Computed properties of La2HfZrPt2 (Ibam)

The starting structure is a calculated one from the Alexandria database (agm004754989).

Method
Our DFT code relaxed the cell in r2SCAN, with our DFT code's soft PAW datasets, plane waves to 500 eV, Gaussian smearing of 0.1 eV. That geometry also served for the hybrid HSE06 (our DFT code). A copy was also relaxed with PBEsol (our DFT code) and the machine-learned potential PET-MAD-S 1.6.

Computing times, on virtual CPUs of a shared AMD EPYC server
Method | k-points | One run
r2SCAN (our DFT code) | 6×6×6 | 1.8 min on 2 CPUs
r2SCAN (VASP) | 6×6×6 | not given
PBEsol (our DFT code) | 6×6×6 | 2.3 min on 1 CPU
v2-sregTM (VASP) | 6×6×6 | not given
r2SCAN+SOC (our DFT code) | 6×6×6 | 4.8 min on 12 CPUs
HSE06 (our DFT code) | 6×6×6 | 60 s on 16 CPUs
HISS (our DFT code) | 6×6×6 | 72 s on 16 CPUs
PET-MAD-S 1.6 | n/a | under 1 s on 1 CPU
One run is the wall time to compute the 12-atom cell from scratch, at fixed geometry with those k-points, plus any analysis of its bands, orbitals and charges, which differs between methods.

HSE06 tends to make a metal's bands too wide and its moments too large, so a GGA is often nearer to measurement. The density of states is a broadened average over interpolated bands, and can be 20% or more from the value at the Fermi level itself.

Properties
Property | Method and value
Formation energy (eV/atom) | r2SCAN gives −0.923, PBEsol gives −0.788, PET-MAD-S 1.6 gives −0.911
Volume per atom (Å³) | r2SCAN gives 25.69, PBEsol gives 24.90, PET-MAD-S 1.6 gives 25.54
Bulk modulus (GPa) | PBEsol gives 96, PET-MAD-S 1.6 gives 82
Density of states within 0.4 eV of E_F (states/eV per atom) | r2SCAN gives 0.81, HSE06 gives 0.70, PBEsol gives 0.87
Shear modulus (GPa) | PBEsol gives 23, PET-MAD-S 1.6 gives 22
Debye temperature from elasticity (K) | PBEsol gives 171, PET-MAD-S 1.6 gives 167
Highest phonon at Γ (cm⁻¹) | PBEsol gives 233, PET-MAD-S 1.6 gives 205

It has no band gap in r2SCAN. It has none in HSE06 or HISS either.

Stability
At 0 K, PBEsol finds no imaginary vibration at the zone centre.

Structure
Orthorhombic, Ibam (No. 72), with a = 6.691 Å, b = 13.776 Å, c = 6.689 Å
Zr 4b (0, 1/2, 1/4)
La 8j (0.247, 0.1904, 0)
Hf 4a (0, 0, 1/4)
Pt 8j (0.253, 0.4044, 0)